Crystal record: CaBeZnTe3 (P3m1)

This crystal was modelled from MgBeZnTe3 (P3m1; itself made from ZnTe by substitution) by replacing Mg by Ca.

Method
r2SCAN: meta-GGA DFT (our DFT code), gave the structure
HSE06: hybrid DFT (VASP), relaxed for itself
PBEsol: plane-wave DFT (our DFT code), relaxed for itself

Computing times, on virtual CPUs of a shared AMD EPYC server
Method | k-points | One run
r2SCAN (our DFT code) | 7×7×3 | 51 s on 1 CPU
PBEsol (our DFT code) | 7×7×3 | 26 s on 1 CPU
rSCAN (GPAW) | 7×7×3 | not given
HSE12s (our DFT code) | 4×4×2 | 92 s on 1 CPU
HSE06 (VASP) | 4×4×2 | not given
One run is the wall time to compute the 6-atom cell from scratch, at fixed geometry with those k-points, plus any analysis of its bands, orbitals and charges, which differs between methods. Semilocal runs correct the energies, forces and stresses of HSE12s (our DFT code) and HSE06 (VASP) for a coarse k-mesh, and a single run's time leaves them out.

A machine-learned potential finds that this structure, once disturbed, distorts and gains at least 61 meV per atom. Spin-orbit coupling is left out of the properties listed below, though the crystal holds Te. The HSE06 k-mesh is coarse, which can put its gap about 0.05 eV off.

Properties
Property | Method and value
Band gap (eV) | r2SCAN gives 1.93, HSE06 gives 2.28, PBEsol gives 1.41
Formation energy (eV/atom) | r2SCAN gives −0.758, HSE06 gives −0.755, PBEsol gives −0.582
Volume per atom (Å³) | r2SCAN gives 30.71, HSE06 gives 30.76, PBEsol gives 29.70
Harmonic-mean electron mass (m_e) | r2SCAN gives 0.175, HSE06 gives 0.174, PBEsol gives 0.148
Harmonic-mean hole mass (m_e) | r2SCAN gives 0.48, HSE06 gives 0.47, PBEsol gives 0.44
Long-wavelength refractive index | PBEsol gives 2.68

In r2SCAN the gap is indirect; the valence edge is mainly Te p. The cohesive energies that follow leave out zero-point motion and spin-orbit coupling. Auxiliary-field quantum Monte Carlo (AFQMC, in our DFT code with VASP) gives a cohesive energy of 3.06 ± 0.08 eV/atom at the r2SCAN geometry, while PBEsol gives 3.28, r2SCAN gives 3.13, Hartree-Fock gives 1.96 and the RPA on Hartree-Fock's orbitals gives 2.85.

Stability
At 0 K, PBEsol finds it unstable against strain.

Structure
The crystal is trigonal (P3m1). Its primitive cell in extended XYZ format, in Å:
6
Lattice="4.322 0 0 -2.161 3.7429 0 0 0 11.3888" pbc="T T T"
Be 0 2.495 9.333
Ca 2.161 1.248 1.95
Zn 0 0 5.989
Te 0 0 8.62
Te 2.161 1.248 5.04
Te 0 2.495 0.387

Ca has 4 Te at 2.94 to 3.09 Å; Be has 4 Te at 2.44 to 2.60 Å; Zn has 4 Te at 2.63 to 2.67 Å.